Crystal record: ZnWSe4 (Cc)

This crystal was built from ZnWO4 (P2/c) by replacing O by Se, then rearranging the Zn and W atoms into a pattern of space group Cc.

How was it computed?
We optimised the atoms and lattice with plane-wave PBEsol in VASP, keeping the symmetry. We then ran the hybrid HSE06 (VASP) on the result. For comparison we relaxed it with the machine-learned potential PET-OMAD-S.

Computing times, on virtual CPUs of a shared Intel Xeon server
Method | k-points | One run
PBEsol (VASP) | 4×4×4 | not given
r2SCAN (GPAW) | 4×4×4 | 38 min on 8 CPUs
HSE06 (VASP) | 2×2×2 | not given
PET-OMAD-S | n/a | under 1 s on 1 CPU
One run is the wall time to compute the 24-atom cell from scratch, at fixed geometry with those k-points, plus any analysis of its bands, orbitals and charges, which differs between methods.

An atom moved by 1.4 Å as the cell relaxed, so its bonds may not be those that it was built with. Spin-orbit coupling is left out of the properties listed below, though the crystal holds W.

What does the calculation predict?
Band gap (eV): PBEsol gives 0.09, HSE06 gives 0.56
Formation energy (eV/atom): PBEsol gives −0.228, PET-OMAD-S gives −0.212
Volume per atom (Å³): PBEsol gives 22.40, PET-OMAD-S gives 22.26
Bulk modulus (GPa): PET-OMAD-S gives 31

What is known of its stability?
At 0 K, PET-OMAD-S finds no imaginary vibration at the zone centre.

Where are the atoms?
data_ZnWSe4
_symmetry_space_group_name_H-M 'Cc'
_symmetry_Int_Tables_number 9
_cell_length_a 10.855
_cell_length_b 13.114
_cell_length_c 8.625
_cell_angle_alpha 90
_cell_angle_beta 118.87
_cell_angle_gamma 90
loop_
_atom_site_label
_atom_site_fract_x
_atom_site_fract_y
_atom_site_fract_z
Se1 0.1801 0.4205 0.4317
Se2 0.152 0.0844 0.8388
Se3 0.0339 0.6278 0.1444
Se4 0.0904 0.1347 0.0944
Se5 0.4714 0.1388 0.3846
Se6 0.4393 0.5947 0.3835
Se7 0.32 0.1725 0.6052
Se8 0.3011 0.3454 0.13
Zn1 0.3448 0.232 0.9069
W1 0.3524 0.3043 0.4266
Zn2 0.3661 0.0106 0.4945
W2 0.4203 0.5155 0.1031